Relaxed structures: NbAlN2

In NbAlN2, every Nb atom was replaced by Ti, Zr or Mo. Each began in the structure of NbAlN2, and the atoms and the lattice relaxed within its symmetry.

NbAlN2 (I41/amd), relaxed in PBEsol (our DFT code):
{"group": "I4_1/amd", "origin": 2, "cell": {"a": 4.284, "c": 8.36}, "sites": [["Al", "4a", 0, 0.25, 0.875], ["N", "8e", 0, 0.25, 0.1064], ["Nb", "4b", 0, 0.25, 0.375]]}

NbAlN2 (I41/amd), relaxed in LDA (VASP):
{"group": "I4_1/amd", "origin": 2, "cell": {"a": 4.285, "c": 8.338}, "sites": [["Al", "4a", 0, 0.25, 0.875], ["N", "8e", 0, 0.25, 0.1054], ["Nb", "4b", 0, 0.25, 0.375]]}

NbAlN2 (I41/amd), relaxed in SG4 (VASP):
{"group": "I4_1/amd", "origin": 2, "cell": {"a": 4.275, "c": 8.347}, "sites": [["Al", "4a", 0, 0.25, 0.875], ["N", "8e", 0, 0.25, 0.1065], ["Nb", "4b", 0, 0.25, 0.375]]}

NbAlN2 (I41/amd), relaxed in r2SCAN+rVV10 (our DFT code):
{"group": "I4_1/amd", "origin": 2, "cell": {"a": 4.297, "c": 8.37}, "sites": [["Al", "4a", 0, 0.25, 0.875], ["N", "8e", 0, 0.25, 0.1052], ["Nb", "4b", 0, 0.25, 0.375]]}

NbAlN2 (I41/amd), relaxed in HSE06 (our DFT code):
{"group": "I4_1/amd", "origin": 2, "cell": {"a": 4.28, "c": 8.344}, "sites": [["Al", "4a", 0, 0.25, 0.875], ["N", "8e", 0, 0.25, 0.1055], ["Nb", "4b", 0, 0.25, 0.375]]}

TiAlN2 (I41/amd), relaxed in PBEsol (our DFT code):
{"group": "I4_1/amd", "origin": 2, "cell": {"a": 4.14, "c": 8.292}, "sites": [["Al", "4a", 0, 0.25, 0.875], ["N", "8e", 0, 0.25, 0.1139], ["Ti", "4b", 0, 0.25, 0.375]]}

TiAlN2 (I41/amd), relaxed in LDA (VASP):
{"group": "I4_1/amd", "origin": 2, "cell": {"a": 4.116, "c": 8.239}, "sites": [["Al", "4a", 0, 0.25, 0.875], ["N", "8e", 0, 0.25, 0.1138], ["Ti", "4b", 0, 0.25, 0.375]]}

TiAlN2 (I41/amd), relaxed in SG4 (VASP):
{"group": "I4_1/amd", "origin": 2, "cell": {"a": 4.136, "c": 8.284}, "sites": [["Al", "4a", 0, 0.25, 0.875], ["N", "8e", 0, 0.25, 0.1137], ["Ti", "4b", 0, 0.25, 0.375]]}

TiAlN2 (I41/amd), relaxed in r2SCAN+rVV10 (our DFT code):
{"group": "I4_1/amd", "origin": 2, "cell": {"a": 4.148, "c": 8.308}, "sites": [["Al", "4a", 0, 0.25, 0.875], ["N", "8e", 0, 0.25, 0.1131], ["Ti", "4b", 0, 0.25, 0.375]]}

TiAlN2 (I41/amd), relaxed in HSE06 (our DFT code):
{"group": "I4_1/amd", "origin": 2, "cell": {"a": 4.13, "c": 8.309}, "sites": [["Al", "4a", 0, 0.25, 0.875], ["N", "8e", 0, 0.25, 0.1133], ["Ti", "4b", 0, 0.25, 0.375]]}

ZrAlN2 (I41/amd), relaxed in PBEsol (our DFT code):
{"group": "I4_1/amd", "origin": 2, "cell": {"a": 4.412, "c": 8.52}, "sites": [["Al", "4a", 0, 0.25, 0.875], ["N", "8e", 0, 0.25, 0.1056], ["Zr", "4b", 0, 0.25, 0.375]]}

ZrAlN2 (I41/amd), relaxed in SG4 (VASP):
{"group": "I4_1/amd", "origin": 2, "cell": {"a": 4.407, "c": 8.512}, "sites": [["Al", "4a", 0, 0.25, 0.875], ["N", "8e", 0, 0.25, 0.1055], ["Zr", "4b", 0, 0.25, 0.375]]}

ZrAlN2 (I41/amd), relaxed in r2SCAN+rVV10 (our DFT code):
{"group": "I4_1/amd", "origin": 2, "cell": {"a": 4.426, "c": 8.534}, "sites": [["Al", "4a", 0, 0.25, 0.875], ["N", "8e", 0, 0.25, 0.1045], ["Zr", "4b", 0, 0.25, 0.375]]}

ZrAlN2 (I41/amd), relaxed in HSE06 (our DFT code):
{"group": "I4_1/amd", "origin": 2, "cell": {"a": 4.41, "c": 8.524}, "sites": [["Al", "4a", 0, 0.25, 0.875], ["N", "8e", 0, 0.25, 0.105], ["Zr", "4b", 0, 0.25, 0.375]]}

MoAlN2 (I41/amd), relaxed in PBEsol (our DFT code):
{"group": "I4_1/amd", "origin": 2, "cell": {"a": 4.24, "c": 8.188}, "sites": [["Al", "4a", 0, 0.25, 0.875], ["Mo", "4b", 0, 0.25, 0.375], ["N", "8e", 0, 0.25, 0.108]]}

MoAlN2 (I41/amd), relaxed in SG4 (VASP):
{"group": "I4_1/amd", "origin": 2, "cell": {"a": 4.234, "c": 8.179}, "sites": [["Al", "4a", 0, 0.25, 0.875], ["Mo", "4b", 0, 0.25, 0.375], ["N", "8e", 0, 0.25, 0.1079]]}

MoAlN2 (I41/amd), relaxed in r2SCAN+rVV10 (our DFT code):
{"group": "I4_1/amd", "origin": 2, "cell": {"a": 4.253, "c": 8.196}, "sites": [["Al", "4a", 0, 0.25, 0.875], ["Mo", "4b", 0, 0.25, 0.375], ["N", "8e", 0, 0.25, 0.1068]]}

MoAlN2 (I41/amd), relaxed in HSE06 (our DFT code):
{"group": "I4_1/amd", "origin": 2, "cell": {"a": 4.234, "c": 8.161}, "sites": [["Al", "4a", 0, 0.25, 0.875], ["Mo", "4b", 0, 0.25, 0.375], ["N", "8e", 0, 0.25, 0.1074]]}

ZrAlN2 (I41/amd), held on the lattice of NbAlN2, relaxed in r2SCAN (our DFT code):
{"group": "I4_1/amd", "origin": 2, "cell": {"a": 4.304, "c": 8.379}, "sites": [["Al", "4a", 0, 0.25, 0.875], ["N", "8e", 0, 0.25, 0.1046], ["Zr", "4b", 0, 0.25, 0.375]]}

ZrAlN2 (I41/amd), held on the lattice of NbAlN2, relaxed in PBEsol (our DFT code):
{"group": "I4_1/amd", "origin": 2, "cell": {"a": 4.284, "c": 8.36}, "sites": [["Al", "4a", 0, 0.25, 0.875], ["N", "8e", 0, 0.25, 0.1056], ["Zr", "4b", 0, 0.25, 0.375]]}

ZrAlN2 (I41/amd), held on the lattice of NbAlN2, relaxed in SG4 (VASP):
{"group": "I4_1/amd", "origin": 2, "cell": {"a": 4.275, "c": 8.347}, "sites": [["Al", "4a", 0, 0.25, 0.875], ["N", "8e", 0, 0.25, 0.1056], ["Zr", "4b", 0, 0.25, 0.375]]}

ZrAlN2 (I41/amd), held on the lattice of NbAlN2, relaxed in r2SCAN+rVV10 (our DFT code):
{"group": "I4_1/amd", "origin": 2, "cell": {"a": 4.297, "c": 8.37}, "sites": [["Al", "4a", 0, 0.25, 0.875], ["N", "8e", 0, 0.25, 0.1047], ["Zr", "4b", 0, 0.25, 0.375]]}

ZrAlN2 (I41/amd), held on the lattice of NbAlN2, relaxed in HSE06 (our DFT code):
{"group": "I4_1/amd", "origin": 2, "cell": {"a": 4.28, "c": 8.344}, "sites": [["Al", "4a", 0, 0.25, 0.875], ["N", "8e", 0, 0.25, 0.1052], ["Zr", "4b", 0, 0.25, 0.375]]}
